Relaxed structures: CuWO4

In CuWO4, one Cu atom in 4 was replaced by Fe or In. All runs used one cell of 24 atoms, in which the atoms and the lattice relaxed.

CuWO4 (P-1), spin-polarized, not the ground state, relaxed in HISS:
{"group": "P-1", "cell": {"a": 4.734, "b": 4.855, "c": 5.871, "alpha": 87.82, "beta": 81.67, "gamma": 86.78}, "sites": [["Cu", "2i", 0.0052, 0.2459, 0.3421], ["O", "2i", 0.2337, 0.9, 0.3783], ["O", "2i", 0.2534, 0.4292, 0.6545], ["O", "2i", 0.288, 0.43, 0.1207], ["O", "2i", 0.2881, 0.9508, 0.9114], ["W", "2i", 0.48, 0.2559, 0.8289]]}

Fe substituting for Cu in CuWO4 (P-1), 1 in 4, spin-polarized, not the ground state, relaxed in r2SCAN:
24
Lattice="-4.4861 4.9207 0.1047 4.8353 4.8563 -0.1535 4.0973 -0.1456 -5.8816" pbc="T T T"
O 3.027 5.038 -5.305
O 7.762 5.055 -5.339
O 5.72 6.865 -5.325
O 5.532 1.965 -5.231
W 6.712 3.523 -4.934
W 2.038 3.547 -4.849
Cu 4.515 5.991 -3.972
Fe -0.204 5.971 -3.934
O 3.24 2.716 -3.807
O 3.412 7.621 -3.799
O 5.589 4.306 -3.744
O 0.903 4.344 -3.634
O 3.531 5.307 -2.273
O -1.116 5.325 -2.195
O 1.134 6.823 -2.237
O 1.045 2.011 -2.088
Cu 4.595 3.621 -2.074
Cu -0.057 3.625 -1.949
W 2.364 6.118 -1.146
W -2.228 6.122 -0.978
O -1.308 2.787 -0.653
O 1.484 4.599 -0.587
O -1.104 7.662 -0.626
O -3.23 4.635 -0.486

Fe substituting for Cu in CuWO4 (P-1), 1 in 4, spin-polarized, not the ground state, relaxed in PBEsol:
24
Lattice="-4.4522 4.9125 0.14 4.7985 4.8478 -0.1922 4.1125 -0.1452 -5.8932" pbc="T T T"
O 7.739 5.059 -5.391
O 5.717 6.845 -5.35
O 5.521 1.958 -5.263
O 3.053 5.052 -5.295
W 6.681 3.516 -4.982
W 2.045 3.546 -4.849
Cu 4.506 5.984 -3.995
Fe -0.172 5.977 -3.911
O 3.264 2.721 -3.799
O 5.571 4.313 -3.782
O 3.429 7.608 -3.806
O 0.921 4.346 -3.628
O 3.528 5.282 -2.289
O -1.087 5.31 -2.178
O 1.143 6.818 -2.242
O 1.033 2 -2.1
Cu 4.583 3.607 -2.108
Cu -0.04 3.62 -1.948
W 2.376 6.099 -1.149
W -2.19 6.106 -0.952
O -1.28 2.785 -0.629
O 1.456 4.573 -0.614
O -1.082 7.651 -0.613
O -3.209 4.605 -0.472

Fe substituting for Cu in CuWO4 (P-1), 1 in 4, spin-polarized, not the ground state, relaxed in HISS:
24
Lattice="-4.5292 4.8845 0.0048 4.9217 4.8574 -0.0216 4.01 -0.1427 -5.7867" pbc="T T T"
O 2.907 5.022 -5.24
O 7.676 5.011 -5.241
O 5.556 2.003 -5.122
O 5.73 6.825 -5.135
W 1.983 3.527 -4.777
W 6.734 3.518 -4.797
Fe -0.281 5.925 -3.93
Cu 4.518 5.974 -3.846
O 3.374 7.577 -3.79
O 3.146 2.76 -3.74
O 0.838 4.213 -3.563
O 5.578 4.297 -3.608
O -1.162 5.281 -2.16
O 3.571 5.311 -2.204
O 1.211 6.867 -2.074
O 1.038 2.011 -2.002
Cu 4.609 3.609 -2.003
Cu -0.103 3.602 -1.943
W -2.298 6.095 -0.997
W 2.398 6.096 -1.04
O -1.335 2.765 -0.687
O -1.113 7.653 -0.7
O -3.257 4.639 -0.507
O 1.514 4.608 -0.539

Fe substituting for Cu in CuWO4 (P-1), 1 in 4, spin-polarized, not the ground state, relaxed in HSE06:
24
Lattice="-4.5554 4.8871 -0.0285 4.9785 4.886 0.025 3.9953 -0.1378 -5.8038" pbc="T T T"
O 2.903 5.033 -5.273
O 7.721 5.034 -5.211
O 5.567 2.015 -5.105
O 5.761 6.857 -5.118
W 1.984 3.537 -4.807
W 6.773 3.535 -4.783
Fe -0.317 5.921 -3.98
O 3.143 2.758 -3.76
Cu 4.549 6.001 -3.822
O 3.386 7.591 -3.795
O 0.819 4.229 -3.593
O 5.603 4.321 -3.588
O -1.17 5.301 -2.19
O 3.604 5.334 -2.182
O 1.23 6.902 -2.055
O 1.044 2.038 -1.99
Cu -0.12 3.614 -1.972
Cu 4.631 3.625 -1.991
W -2.32 6.111 -1.011
W 2.418 6.129 -1.012
O -1.346 2.772 -0.708
O -1.11 7.676 -0.709
O 1.544 4.635 -0.508
O -3.275 4.654 -0.525

In substituting for Cu in CuWO4 (P-1), 1 in 4, spin-polarized, not the ground state, relaxed in r2SCAN:
24
Lattice="-4.5438 4.9426 0.1035 4.9318 4.9075 -0.1892 4.1837 -0.1137 -5.9421" pbc="T T T"
O 7.865 5.115 -5.51
O 5.677 2.074 -5.38
O 5.876 6.961 -5.423
O 3.071 5.109 -5.349
W 6.844 3.6 -5.037
W 2.094 3.598 -4.912
Cu 4.62 6.073 -4.073
O 5.717 4.38 -3.854
In -0.136 6.041 -3.942
O 3.493 7.714 -3.918
O 3.289 2.845 -3.813
O 0.971 4.291 -3.631
O 3.611 5.393 -2.323
O 1.205 6.921 -2.263
O -1.123 5.285 -2.162
O 1.083 1.978 -2.126
Cu 4.714 3.722 -2.078
Cu -0.034 3.582 -1.932
W 2.437 6.164 -1.18
W -2.233 6.159 -0.997
O 1.524 4.656 -0.656
O -1.116 7.699 -0.688
O -1.315 2.788 -0.633
O -3.273 4.69 -0.452

In substituting for Cu in CuWO4 (P-1), 1 in 4, spin-polarized, not the ground state, relaxed in PBEsol:
24
Lattice="-4.5061 4.9361 0.1593 4.8871 4.8969 -0.2614 4.2261 -0.1087 -5.9894" pbc="T T T"
O 7.872 5.112 -5.62
O 5.674 2.067 -5.473
O 5.902 6.945 -5.502
O 3.11 5.135 -5.37
W 6.822 3.594 -5.142
W 2.117 3.601 -4.934
Cu 4.618 6.062 -4.154
O 5.715 4.401 -3.962
O 3.522 7.697 -3.962
In -0.078 6.061 -3.919
O 3.337 2.882 -3.816
O 1.007 4.292 -3.645
O 3.614 5.363 -2.359
O 1.223 6.935 -2.28
O 1.066 1.961 -2.161
Cu 4.712 3.721 -2.122
O -1.085 5.267 -2.148
Cu -0.012 3.573 -1.932
W 2.463 6.145 -1.205
W -2.19 6.141 -0.974
O 1.502 4.632 -0.708
O -1.103 7.678 -0.674
O -1.273 2.784 -0.592
O -3.248 4.643 -0.446

In substituting for Cu in CuWO4 (P-1), 1 in 4, spin-polarized, not the ground state, relaxed in HISS:
24
Lattice="-4.5565 4.9257 0.0601 4.9505 4.8961 -0.1487 4.1463 -0.1072 -5.8954" pbc="T T T"
O 7.866 5.104 -5.447
O 5.844 6.937 -5.38
O 5.656 2.068 -5.278
O 3.007 5.069 -5.31
W 6.84 3.607 -4.995
W 2.037 3.579 -4.886
Cu 4.606 6.07 -4.047
O 5.724 4.432 -3.89
In -0.181 6.024 -3.922
O 3.469 7.706 -3.928
O 3.202 2.802 -3.83
O 0.898 4.245 -3.611
O 3.624 5.502 -2.375
O 1.222 6.79 -2.269
O -1.161 5.258 -2.147
O 1.076 2.011 -2.037
Cu -0.076 3.586 -1.938
Cu 4.816 3.764 -1.888
W 2.453 6.136 -1.204
W -2.262 6.153 -0.986
O -1.359 2.803 -0.671
O 1.604 4.608 -0.678
O -1.148 7.619 -0.669
O -3.274 4.701 -0.423

In substituting for Cu in CuWO4 (P-1), 1 in 4, spin-polarized, not the ground state, relaxed in HSE06:
24
Lattice="-4.5764 4.9342 0.0399 4.9883 4.9197 -0.1252 4.1435 -0.102 -5.9185" pbc="T T T"
O 7.902 5.124 -5.446
O 5.867 6.969 -5.389
O 5.671 2.084 -5.288
O 3.006 5.087 -5.34
W 6.875 3.627 -5.002
W 2.039 3.591 -4.919
In -0.195 6.036 -3.955
Cu 4.627 6.094 -4.049
O 5.744 4.449 -3.884
O 3.479 7.722 -3.943
O 3.204 2.816 -3.845
O 0.889 4.255 -3.631
O 3.653 5.515 -2.363
O 1.23 6.833 -2.268
O -1.166 5.271 -2.164
O 1.078 2.025 -2.039
Cu -0.087 3.594 -1.961
Cu 4.849 3.786 -1.895
W 2.463 6.164 -1.196
W -2.276 6.174 -0.998
O -1.365 2.81 -0.682
O 1.618 4.635 -0.662
O -1.146 7.649 -0.686
O -3.293 4.713 -0.441
